Relaxed structures: BaSrHf2O6

One point defect at a time was put into BaSrHf2O6: Hf vacancy; O interstitial; Sr interstitial. The perfect cell has 30 atoms. Its lattice was held, and the atoms relaxed.

BaSrHf2O6 (Cmmm), relaxed in r2SCAN:
{"group": "Cmmm", "cell": {"a": 8.249, "b": 8.29, "c": 4.159}, "sites": [["Ba", "2c", 0, 0.5, 0.5], ["Hf", "4e", 0.25, 0.25, 0], ["O", "4f", 0.25, 0.25, 0.5], ["O", "4g", 0.2207, 0, 0], ["O", "4i", 0, 0.2732, 0], ["Sr", "2d", 0, 0, 0.5]]}

A neutral Hf vacancy in BaSrHf2O6 (Cmmm), 30-atom cell, spin-polarized, relaxed in r2SCAN:
29
Lattice="-4.1587 -4.1245 -4.145 4.1587 -4.1245 4.145 -4.1587 0 8.2901" pbc="T T T"
O -4.19 -4.155 -2.421
O -0.264 -6.076 -0.187
Sr -2.485 -4.342 -0.116
O -2.086 -2.201 1.391
O -2.024 -6.121 1.526
Hf -0.014 -2.139 1.642
Hf 0.061 -6.181 1.836
O -4.21 -4.039 1.898
O 0.03 -4.134 2.019
O -0.263 -1.771 3.647
O -0.29 -6.373 3.846
Ba -6.146 -4.233 3.766
Ba -2.079 -4.125 3.847
O -3.868 -1.876 3.847
Ba 1.987 -4.016 3.927
O -3.895 -6.478 4.046
O -4.189 -4.115 5.675
O 0.051 -4.21 5.795
Hf 0 -6.187 5.919
Hf -4.22 -2.068 5.858
Hf -4.145 -6.11 6.051
O -2.135 -2.128 6.167
O -2.072 -6.048 6.303
Sr -1.674 -3.907 7.809
O -3.895 -2.173 7.88
Sr 2.079 -4.125 7.992
O -2.079 -6.187 10.064
O 0.031 -4.094 10.114
O -2.079 -2.062 10.064

A neutral Hf vacancy in BaSrHf2O6 (Cmmm), 30-atom cell, spin-polarized, relaxed in PBE:
29
Lattice="-4.1921 -4.1497 -4.1723 4.1921 -4.1497 4.1723 -4.1921 0 8.3446" pbc="T T T"
O -4.213 -4.176 -2.492
O -0.219 -6.077 -0.202
Sr -2.511 -4.377 -0.07
O -2.102 -2.209 1.417
O -2.007 -6.155 1.545
Hf -0.01 -2.15 1.674
Hf 0.058 -6.21 1.852
O -4.225 -4.062 1.957
O 0.033 -4.151 2.09
O -0.257 -1.725 3.661
Ba -6.209 -4.275 3.77
O -0.278 -6.457 3.876
Ba -2.096 -4.15 3.872
O -3.914 -1.842 3.868
Ba 2.017 -4.024 3.973
O -3.936 -6.575 4.083
O -4.225 -4.148 5.654
O 0.033 -4.237 5.787
Hf -4.25 -2.09 5.892
Hf 0 -6.225 5.958
Hf -4.183 -6.149 6.07
O -2.185 -2.144 6.199
O -2.09 -6.09 6.327
Sr -1.681 -3.922 7.814
O -3.973 -2.222 7.946
Sr 2.096 -4.15 8.044
O -2.096 -6.225 10.13
O -2.096 -2.075 10.13
O 0.021 -4.123 10.236

A neutral O interstitial in BaSrHf2O6 (Cmmm), 30-atom cell, spin-polarized, relaxed in r2SCAN:
31
Lattice="-4.1587 -4.1245 -4.145 4.1587 -4.1245 4.145 -4.1587 0 8.2901" pbc="T T T"
O -4.013 -4.117 -2.199
Sr -2.079 -4.648 -0.298
O -2.079 -2.315 -0.298
O -4.094 -4.108 1.591
O -0.146 -4.117 1.602
Hf -0.036 -2.082 1.727
O -2.076 -6.282 1.774
Hf 0.036 -6.206 1.821
O -2.077 -1.842 2.012
O -4.159 -6.014 3.847
Ba -2.091 -4.089 3.836
Ba 2.079 -3.981 3.847
O -4.159 -2.215 3.847
O 0.058 -2.18 3.837
O -0.216 -6 3.863
Ba -6.226 -4.089 3.857
O -2.08 -2.029 5.836
Hf -4.136 -6.191 5.903
Hf 0.007 -6.172 5.932
Hf -0.023 -2.066 5.935
Hf -4.166 -2.047 5.906
O -2.079 -6.153 6.002
O -4.223 -4.108 6.102
O -0.082 -4.106 6.131
O -4.216 -6.305 8.001
Sr -2.094 -4.116 7.987
Sr 2.094 -4.116 7.996
O -3.942 -1.876 7.976
O -2.082 -5.967 9.826
O 0.082 -4.106 9.852
O -2.082 -2.158 10.065

A neutral O interstitial in BaSrHf2O6 (Cmmm), 30-atom cell, spin-polarized, relaxed in PBE:
31
Lattice="-4.1921 -4.1497 -4.1723 4.1921 -4.1497 4.1723 -4.1921 0 8.3446" pbc="T T T"
O -4.049 -4.143 -2.21
Sr -2.096 -4.656 -0.3
O -2.096 -2.315 -0.3
O -4.131 -4.133 1.589
O -0.143 -4.143 1.609
Hf -0.035 -2.096 1.738
O -2.094 -6.32 1.782
Hf 0.035 -6.245 1.833
O -2.093 -1.86 2.048
O -4.192 -6.029 3.872
O -0.239 -6.031 3.889
Ba -6.276 -4.111 3.883
Ba -2.108 -4.111 3.861
Ba 2.096 -3.999 3.872
O -4.192 -2.257 3.872
O 0.067 -2.205 3.862
Hf -4.17 -6.228 5.942
Hf -4.198 -2.062 5.944
O -2.096 -2.043 5.864
Hf 0.006 -6.211 5.972
Hf -0.022 -2.078 5.974
O -2.096 -6.193 6.052
O -4.253 -4.133 6.155
O -0.082 -4.132 6.189
Sr -2.112 -4.141 8.039
Sr 2.112 -4.141 8.05
O -3.953 -1.881 8.027
O -4.259 -6.355 8.054
O -2.099 -6.009 9.868
O 0.082 -4.132 9.899
O -2.098 -2.17 10.134

A neutral Sr interstitial in BaSrHf2O6 (Cmmm), 30-atom cell, spin-polarized, relaxed in r2SCAN:
{"group": "C2/m", "cell": {"a": 11.743, "b": 8.249, "c": 9.275, "beta": 108.27}, "sites": [["Ba", "2a", 0, 0, 0], ["Ba", "4i", 0.165, 0.5, 0.6716], ["Hf", "4e", 0.25, 0.25, 0], ["Hf", "8j", 0.0839, 0.2446, 0.3416], ["O", "4f", 0.25, 0.25, 0.5], ["O", "4h", 0, 0.2883, 0.5], ["O", "4i", 0.0793, 0, 0.3769], ["O", "4i", 0.081, 0.5, 0.2888], ["O", "4i", 0.209, 0.5, 0.0038], ["O", "8j", 0.0873, 0.214, 0.8255], ["O", "8j", 0.1685, 0.2106, 0.1704], ["Sr", "4g", 0, 0.3463, 0], ["Sr", "4i", 0.1717, 0, 0.6742]]}

A neutral Sr interstitial in BaSrHf2O6 (Cmmm), 30-atom cell, spin-polarized, relaxed in PBE:
{"group": "C2/m", "cell": {"a": 11.829, "b": 8.299, "c": 9.338, "beta": 108.19}, "sites": [["Ba", "2a", 0, 0, 0], ["Ba", "4i", 0.165, 0.5, 0.6725], ["Hf", "4e", 0.25, 0.25, 0], ["Hf", "8j", 0.084, 0.2448, 0.3419], ["O", "4f", 0.25, 0.25, 0.5], ["O", "4h", 0, 0.2905, 0.5], ["O", "4i", 0.0788, 0, 0.3782], ["O", "4i", 0.0816, 0.5, 0.2888], ["O", "4i", 0.209, 0.5, 0.004], ["O", "8j", 0.0873, 0.214, 0.8256], ["O", "8j", 0.1681, 0.2096, 0.1699], ["Sr", "4g", 0, 0.3458, 0], ["Sr", "4i", 0.1713, 0, 0.6746]]}
